Relaxed structures: Cd4HgS3Te2

Films of Cd4HgS3Te2 with (010) faces were cut to different thicknesses. Each has the bulk's composition, and bare surfaces. Indices refer to the conventional cell of the ordered crystal (Cm). The in-plane lattice was held at the bulk's, and all atoms relaxed.

Cd4HgS3Te2 (Cm), relaxed in r2SCAN+D4:
{"group": "Cm", "cell": {"a": 14.375, "b": 4.344, "c": 10.591, "beta": 120.06}, "sites": [["Cd", "2a", 0.0851, 0.5, 0.3888], ["Cd", "2a", 0.2003, 0, 0.7697], ["Cd", "2a", 0.4245, 0, 0.6364], ["Cd", "2a", 0.485, 0.5, 0.0019], ["Hg", "2a", 0.3051, 0.5, 0.2043], ["S", "2a", 0.0001, 0, 0.2513], ["S", "2a", 0.1036, 0.5, 0.6419], ["S", "2a", 0.4008, 0, 0.8599], ["Te", "2a", 0.1908, 0, 0.0296], ["Te", "2a", 0.3045, 0.5, 0.4663]]}

The (010) surface of Cd4HgS3Te2 (Cm), 4.3 Å film, relaxed in HSE06:
20
Lattice="12.9958 -0.005 0 -2.8233 10.262 0 0 0 15.1579" pbc="T T F"
Te 8.929 1.466 5.979
Te 3.087 3.488 5.961
S 4.616 7.648 6.455
S 10.378 5.6 6.573
S -1.225 9.61 6.556
Cd 3.378 0.977 7.127
Cd 4.892 5.275 7.111
Cd 10.724 3.212 7.181
Hg 6.37 9.287 7.248
Cd -0.991 7.287 7.415
Cd 6.918 2.153 7.743
Hg 1.284 4.159 7.91
Cd 12.802 0.142 8.047
Cd 8.464 6.106 8.031
Cd 2.814 8.346 7.976
S 5.292 0.472 8.585
S 6.684 4.477 8.602
S -0.47 2.519 8.703
Te 1.02 6.599 9.179
Te 8.173 8.617 9.197

The (010) surface of Cd4HgS3Te2 (Cm), 4.3 Å film, relaxed in PBEsol:
20
Lattice="12.8492 -0.0001 0 -2.7876 10.1563 0 0 0 15.1579" pbc="T T F"
Te 8.828 1.47 5.992
Te 3.063 3.444 5.97
S 4.565 7.564 6.413
S 10.269 5.542 6.543
S -1.211 9.52 6.524
Cd 4.84 5.223 7.129
Cd 3.345 0.961 7.154
Cd 10.609 3.185 7.216
Hg 6.292 9.19 7.253
Cd -0.988 7.221 7.415
Cd 6.83 2.143 7.743
Hg 1.262 4.112 7.905
Cd 2.791 8.263 7.942
Cd 12.658 0.145 8.029
Cd 8.376 6.039 8.004
S 5.238 0.464 8.615
S 6.607 4.441 8.633
S -0.466 2.486 8.745
Te 1.01 6.548 9.166
Te 8.093 8.522 9.188

The (010) surface of Cd4HgS3Te2 (Cm), 4.3 Å film, relaxed in r2SCAN:
20
Lattice="12.9577 0.005 0 -2.8071 10.2567 0 0 0 15.1579" pbc="T T F"
Te 3.09 3.48 5.943
Te 8.908 1.477 5.97
S 4.611 7.646 6.434
S -1.216 9.606 6.544
S 10.357 5.604 6.557
Cd 3.363 0.979 7.144
Cd 4.874 5.278 7.117
Cd 10.694 3.22 7.198
Hg 6.361 9.296 7.264
Cd -0.99 7.287 7.425
Cd 6.892 2.161 7.733
Hg 1.286 4.165 7.894
Cd 12.756 0.152 8.041
Cd 8.439 6.11 8.014
Cd 2.811 8.346 7.96
S 5.282 0.473 8.601
S 6.666 4.48 8.614
S -0.464 2.516 8.724
Te 1.025 6.603 9.188
Te 8.165 8.61 9.215

The (010) surface of Cd4HgS3Te2 (Cm), 4.3 Å film, relaxed in r2SCAN+D4:
20
Lattice="12.8953 0.0077 0 -2.7914 10.2161 0 0 0 15.1579" pbc="T T F"
Te 3.07 3.467 5.927
Te 8.867 1.472 5.959
S 4.589 7.62 6.418
S 10.306 5.587 6.546
S -1.215 9.568 6.533
Cd 3.348 0.977 7.141
Cd 4.851 5.257 7.111
Cd 10.646 3.209 7.199
Hg 6.338 9.26 7.265
Cd -0.979 7.257 7.426
Cd 6.864 2.153 7.732
Hg 1.286 4.148 7.893
Cd 12.694 0.152 8.047
Cd 8.4 6.089 8.017
Cd 2.803 8.313 7.959
S 5.254 0.475 8.612
S 6.628 4.464 8.624
S -0.463 2.508 8.74
Te 1.024 6.576 9.199
Te 8.122 8.578 9.231

The (010) surface of Cd4HgS3Te2 (Cm), 6.5 Å film, relaxed in HSE06:
30
Lattice="12.9958 -0.005 0 -2.8233 10.262 0 0 0 17.3158" pbc="T T F"
Te 8.599 1.7 6.146
Te 3.009 3.479 6.127
S 10.17 5.574 6.478
S 4.405 7.644 6.46
S -1.318 9.757 6.489
Hg 6.166 9.352 6.813
Cd 3.51 0.872 6.919
Cd 10.786 3.215 6.944
Cd 4.971 5.28 6.906
Cd -1.125 7.324 6.857
Cd 0.265 0.069 8.658
S 5.272 0.403 8.658
Cd 7.283 2.078 8.658
S -0.504 2.536 8.658
Hg 1.841 3.882 8.658
S 6.653 4.595 8.658
Cd 8.884 5.919 8.658
Te 0.889 6.586 8.658
Cd 3.216 8.175 8.658
Te 8.152 8.653 8.658
Cd 3.51 0.872 10.396
Cd 10.786 3.215 10.371
Cd 4.971 5.28 10.41
Cd -1.125 7.324 10.458
Hg 6.166 9.352 10.503
S 10.17 5.574 10.838
S -1.318 9.757 10.827
S 4.405 7.644 10.856
Te 8.599 1.7 11.17
Te 3.009 3.479 11.189

The (010) surface of Cd4HgS3Te2 (Cm), 6.5 Å film, relaxed in PBEsol:
30
Lattice="12.8492 -0.0001 0 -2.7876 10.1563 0 0 0 17.3158" pbc="T T F"
Te 2.978 3.438 6.127
Te 8.496 1.7 6.159
S 10.042 5.526 6.471
S 4.337 7.565 6.453
S -1.312 9.67 6.483
Cd -1.129 7.26 6.914
Hg 6.085 9.261 6.859
Cd 3.467 0.866 6.972
Cd 10.655 3.194 6.998
Cd 4.901 5.228 6.955
Cd 0.287 0.065 8.658
S 5.243 0.391 8.658
Cd 7.227 2.054 8.658
S -0.47 2.507 8.658
Hg 1.854 3.822 8.658
S 6.598 4.545 8.658
Cd 8.809 5.849 8.658
Te 0.895 6.509 8.658
Cd 3.205 8.082 8.658
Te 8.084 8.56 8.658
Cd 3.467 0.866 10.344
Cd 10.655 3.194 10.318
Cd 4.901 5.228 10.36
Cd -1.129 7.26 10.402
Hg 6.085 9.261 10.457
S 10.042 5.526 10.845
S -1.312 9.67 10.833
S 4.337 7.565 10.863
Te 8.496 1.7 11.157
Te 2.978 3.438 11.189

The (010) surface of Cd4HgS3Te2 (Cm), 6.5 Å film, relaxed in r2SCAN:
30
Lattice="12.9577 0.005 0 -2.8071 10.2567 0 0 0 17.3158" pbc="T T F"
Te 8.567 1.723 6.137
Te 3.014 3.469 6.101
S 4.381 7.645 6.446
S 10.134 5.581 6.467
S -1.311 9.757 6.48
Hg 6.131 9.37 6.834
Cd 3.503 0.868 6.937
Cd 4.95 5.287 6.919
Cd -1.133 7.326 6.884
Cd 10.754 3.227 6.968
Cd 0.272 0.073 8.658
S 5.278 0.402 8.658
Cd 7.279 2.085 8.658
S -0.481 2.537 8.658
Hg 1.91 3.857 8.658
S 6.639 4.598 8.658
Cd 8.87 5.916 8.658
Te 0.896 6.565 8.658
Cd 3.217 8.164 8.658
Te 8.142 8.653 8.658
Cd 10.754 3.227 10.348
Cd 3.503 0.868 10.379
Cd 4.95 5.287 10.397
Cd -1.133 7.326 10.432
Hg 6.131 9.37 10.482
S 10.134 5.581 10.849
S -1.311 9.757 10.835
S 4.381 7.645 10.87
Te 8.567 1.723 11.179
Te 3.014 3.469 11.215

The (010) surface of Cd4HgS3Te2 (Cm), 6.5 Å film, relaxed in r2SCAN+D4:
30
Lattice="12.8953 0.0077 0 -2.7914 10.2161 0 0 0 17.3158" pbc="T T F"
Te 8.519 1.724 6.132
Te 2.995 3.457 6.094
S 4.352 7.619 6.44
S 10.077 5.562 6.461
S -1.308 9.723 6.475
Hg 6.105 9.336 6.834
Cd 3.492 0.863 6.936
Cd 4.929 5.268 6.916
Cd -1.125 7.296 6.883
Cd 10.707 3.215 6.967
Cd 0.276 0.074 8.658
S 5.258 0.401 8.658
Cd 7.254 2.078 8.658
S -0.472 2.53 8.658
Hg 1.921 3.833 8.658
S 6.606 4.581 8.658
Cd 8.832 5.89 8.658
Te 0.892 6.533 8.658
Cd 3.205 8.129 8.658
Te 8.104 8.62 8.658
Cd 10.707 3.215 10.349
Cd 3.492 0.863 10.38
Cd 4.929 5.268 10.4
Cd -1.125 7.296 10.433
Hg 6.105 9.336 10.482
S -1.308 9.723 10.841
S 10.077 5.562 10.855
S 4.352 7.619 10.876
Te 8.519 1.724 11.184
Te 2.995 3.457 11.222

The (010) surface of Cd4HgS3Te2 (Cm), 8.6 Å film, relaxed in HSE06:
40
Lattice="12.9958 -0.005 0 -2.8233 10.262 0 0 0 19.4737" pbc="T T F"
Te 8.59 1.638 6.031
Te 3.112 3.476 5.994
S 10.186 5.564 6.459
S 4.437 7.648 6.504
S -1.35 9.787 6.45
Cd -1.189 7.372 6.949
Hg 6.205 9.361 6.944
Cd 3.435 0.915 7.04
Cd 10.666 3.185 7.026
Cd 4.935 5.291 7.07
Hg 1.551 4.003 8.221
Cd 7.14 2.074 8.419
Cd 0.188 0.092 8.537
Cd 8.83 5.917 8.538
Cd 3.199 8.25 8.598
S 5.182 0.422 8.748
S -0.574 2.545 8.675
Te 0.834 6.68 8.728
S 6.638 4.589 8.764
Te 8.127 8.637 8.789
Te 8.744 1.547 10.746
Te 3.041 3.509 10.685
S 10.268 5.55 10.726
S -1.272 9.723 10.71
S 4.512 7.673 10.799
Cd 3.744 0.789 10.936
Cd 11.109 3.116 10.875
Cd 5.274 5.22 10.937
Cd -0.77 7.207 11.055
Hg 6.638 9.132 11.253
Cd 12.844 0.158 12.404
Cd 8.521 6.044 12.434
Cd 2.756 8.318 12.448
Cd 6.721 2.238 12.525
Hg 1.119 4.232 12.53
S 5.1 0.435 13.015
S -0.649 2.519 12.969
S 6.559 4.654 13.023
Te 0.68 6.771 13.443
Te 8.198 8.604 13.479

The (010) surface of Cd4HgS3Te2 (Cm), 8.6 Å film, relaxed in PBEsol:
40
Lattice="12.8492 -0.0001 0 -2.7876 10.1563 0 0 0 19.4737" pbc="T T F"
Te 3.098 3.43 6.005
Te 8.484 1.639 6.06
S 10.067 5.515 6.456
S 4.376 7.563 6.503
S -1.344 9.701 6.453
Cd -1.196 7.311 7.013
Hg 6.118 9.273 7.001
Cd 3.381 0.91 7.109
Cd 10.526 3.167 7.099
Cd 4.867 5.237 7.132
Hg 1.547 3.954 8.22
Cd 7.067 2.052 8.435
Cd 0.196 0.089 8.546
Cd 8.747 5.853 8.538
Cd 3.182 8.163 8.601
S -0.556 2.516 8.7
Te 0.837 6.613 8.741
S 5.136 0.413 8.777
S 6.578 4.542 8.79
Te 8.048 8.546 8.816
Te 8.656 1.535 10.732
Te 3.017 3.468 10.658
S 10.167 5.491 10.696
S -1.24 9.62 10.684
S 4.475 7.594 10.774
Cd 3.716 0.774 10.935
Cd 11 3.085 10.873
Cd 5.227 5.167 10.927
Cd -0.752 7.13 11.039
Hg 6.578 9.032 11.254
Cd 12.685 0.159 12.341
Cd 8.412 5.989 12.364
Cd 2.708 8.245 12.375
Cd 6.623 2.233 12.461
Hg 1.087 4.195 12.472
S 5.036 0.437 13.018
S -0.654 2.485 12.971
S 6.474 4.622 13.02
Te 0.665 6.717 13.414
Te 8.129 8.508 13.469

The (010) surface of Cd4HgS3Te2 (Cm), 8.6 Å film, relaxed in r2SCAN:
40
Lattice="12.9577 0.005 0 -2.8071 10.2567 0 0 0 19.4737" pbc="T T F"
Te 8.551 1.654 6.022
Te 3.136 3.463 5.966
S 10.159 5.567 6.441
S -1.347 9.791 6.437
S 4.424 7.645 6.49
Cd -1.204 7.38 6.975
Hg 6.18 9.379 6.976
Cd 3.416 0.916 7.067
Cd 10.619 3.192 7.055
Cd 4.916 5.296 7.092
Hg 1.568 4.006 8.184
Cd 7.12 2.076 8.419
Cd 0.189 0.095 8.534
Cd 8.816 5.912 8.529
Cd 3.211 8.247 8.596
S -0.563 2.544 8.681
Te 0.842 6.681 8.729
S 5.174 0.418 8.762
S 6.627 4.59 8.778
Te 8.118 8.632 8.804
Te 8.724 1.555 10.745
Te 3.042 3.501 10.67
S 10.249 5.549 10.711
S -1.255 9.716 10.696
S 4.512 7.675 10.793
Cd 3.74 0.781 10.945
Cd 11.094 3.121 10.877
Cd 5.264 5.226 10.94
Cd -0.762 7.202 11.055
Hg 6.644 9.137 11.29
Cd 12.798 0.17 12.382
Cd 8.491 6.047 12.406
Cd 2.737 8.318 12.419
Cd 6.678 2.254 12.499
Hg 1.105 4.248 12.498
S 5.084 0.437 13.032
S -0.651 2.514 12.984
S 6.535 4.665 13.037
Te 0.669 6.78 13.451
Te 8.211 8.594 13.508

The (010) surface of Cd4HgS3Te2 (Cm), 8.6 Å film, relaxed in r2SCAN+D4:
40
Lattice="12.8953 0.0077 0 -2.7914 10.2161 0 0 0 19.4737" pbc="T T F"
Te 8.502 1.65 6.02
Te 3.126 3.448 5.958
S 10.107 5.548 6.435
S -1.346 9.756 6.431
S 4.401 7.618 6.486
Cd -1.197 7.351 6.982
Hg 6.158 9.345 6.991
Cd 3.401 0.911 7.073
Cd 10.566 3.18 7.06
Cd 4.895 5.277 7.098
Hg 1.565 3.99 8.174
Cd 7.085 2.069 8.417
Cd 0.189 0.096 8.532
Cd 8.776 5.888 8.525
Cd 3.201 8.215 8.596
S -0.558 2.537 8.686
Te 0.84 6.654 8.738
S 5.148 0.417 8.771
S 6.596 4.572 8.786
Te 8.082 8.598 8.818
Te 8.683 1.55 10.736
Te 3.03 3.486 10.655
S 10.2 5.529 10.703
S -1.247 9.677 10.687
S 4.494 7.649 10.788
Cd 3.724 0.776 10.948
Cd 11.044 3.11 10.878
Cd 5.241 5.208 10.942
Cd -0.758 7.173 11.057
Hg 6.617 9.102 11.3
Cd 12.739 0.172 12.376
Cd 8.453 6.023 12.4
Cd 2.723 8.284 12.413
Cd 6.647 2.247 12.491
Hg 1.106 4.234 12.483
S 5.055 0.436 13.039
S -0.651 2.507 12.988
S 6.498 4.652 13.043
Te 0.659 6.754 13.454
Te 8.178 8.56 13.516
